Trigonal Ag2CuAl3 from first principles

This crystal was derived from Pd2CuAl3 (P-3m1) by replacing Pd by Ag.

Method
We optimised the atoms and lattice with plane-wave r2SCAN in our DFT code, keeping the symmetry. For comparison we relaxed it with the hybrid HSE06 (our DFT code).

Computing times, on virtual CPUs of a shared AMD EPYC server
Method | k-points | One run
r2SCAN (our DFT code) | 10×10×7 | 30 s on 1 CPU
rSCAN (VASP) | 10×10×7 | not given
HSE06 (our DFT code) | 8×8×6 | 48 s on 4 CPUs
One run is the wall time to compute the 6-atom cell from scratch, at fixed geometry with those k-points, plus any analysis of its bands, orbitals and charges, which differs between methods.

A machine-learned potential finds that this structure, once disturbed, distorts and gains at least 52 meV per atom. The plasma energy is the unscreened one, from the bands' slopes on the Fermi surface, which was sampled on a fine grid of its own, and not on the k-mesh. It is not the plasmon's energy, which is shifted by transitions between bands. Among metals that have been measured, Drude fits to optical data mostly come within 10% of such values for simple and noble metals. They are up to about 40% lower for transition metals and their compounds, and lower still for strongly correlated ones. The mean over directions is a root mean square. The product ρλ of resistivity and mean free path follows from the Fermi surface alone, which was sampled on a fine grid of its own, and not on the k-mesh. It assumes one mean free path λ for all electrons, and gives neither ρ nor λ by itself. The smaller it is, the less resistivity a thin film's or wire's surfaces add. As a guide to real films it is rough: among metals that have been measured, fits to resistivity against thickness match it for some, and are larger for most, at times tenfold. The mean over directions is a harmonic one. HSE06 tends to make a metal's bands too wide and its moments too large, so a GGA is often nearer to measurement.

Structure
Trigonal, P-3m1 (No. 164), with a = 4.424 Å, c = 5.394 Å
Al 1b (0, 0, 1/2), 2d (2/3, 1/3, 0.148)
Cu 1a (0, 0, 0)
Ag 2d (1/3, 2/3, 0.342)

Properties
Property | r2SCAN | HSE06
Formation energy (eV/atom) | 0.038 | 0.027
Volume per atom (Å³) | 15.24 | 15.64
Drude plasma energy (mean over directions), in eV | 6.93 | n/a
Resistivity times mean free path, ρλ (mean over directions), in 10⁻¹⁶ Ω m² | 9.9 | n/a

It has no band gap in r2SCAN. It has none in HSE06 either.

Stability
At 0 K, PBEsol in our DFT code finds it unstable against strain. In r2SCAN it is unstable against its elements.